Li8Ba2BiSb3 (Pm)

Li8Ba2BiSb3 was modelled from Li4BaBi2 (R-3m) by replacing 75% of the Bi by Sb in an ordered pattern.

The geometry is from PBEsol (VASP, 520 eV cutoff) under symmetry constraints. Single-point runs followed with the hybrid HSE06 (VASP). Values from the machine-learned potential PET-OMAD-S+D3(BJ) follow a separate relaxation.

Computing times, on virtual CPUs of a shared Intel Xeon server
Method | k-points | One run
PBEsol (VASP) | 6×4×3 | 4.5 min on 2 CPUs
HSE06 (VASP) | 3×2×2 | 2.6 min on 16 CPUs
PET-OMAD-S+D3(BJ) | n/a | under 1 s on 1 CPU
One run is the wall time to compute the 14-atom cell from scratch, at fixed geometry with those k-points, plus any analysis of its bands, orbitals and charges, which differs between methods.

Spin-orbit coupling is left out of the properties listed below, though the crystal holds Bi and Sb.

Monoclinic, Pm (No. 6), with a = 8.229 Å, b = 4.753 Å, c = 9.111 Å, β = 107.5°
Li 1b (0.365, 1/2, 0.587), 1a (0.860, 0, 0.588), 1b (0.637, 1/2, 0.412), 1a (0.137, 0, 0.409), 1a (0.568, 0, 0.695), 1b (0.062, 1/2, 0.695), 1a (0.434, 0, 0.303), 1b (0.936, 1/2, 0.307)
Ba 1a (0.998, 0, 0.001), 1b (0.503, 1/2, 0.002)
Sb 1b (0.255, 1/2, 0.263), 1a (0.755, 0, 0.266), 1b (0.745, 1/2, 0.735)
Bi 1a (0.246, 0, 0.738)

At 0 K, PET-OMAD-S+D3(BJ) finds no imaginary vibration in a supercell of 28 atoms.

Property | Method and value
Band gap (eV) | PBEsol gives 0.40, HSE06 gives 0.94
Formation energy (eV/atom) | PBEsol gives −0.774, PET-OMAD-S+D3(BJ) gives −0.805
Volume per atom (Å³) | PBEsol gives 24.27, PET-OMAD-S+D3(BJ) gives 22.59
Bulk modulus (GPa) | PET-OMAD-S+D3(BJ) gives 32

In PBEsol the gap is nearly direct in this ordered cell; the valence edge is mainly Sb p and Bi p; the conduction edge is mainly Ba d and Li p.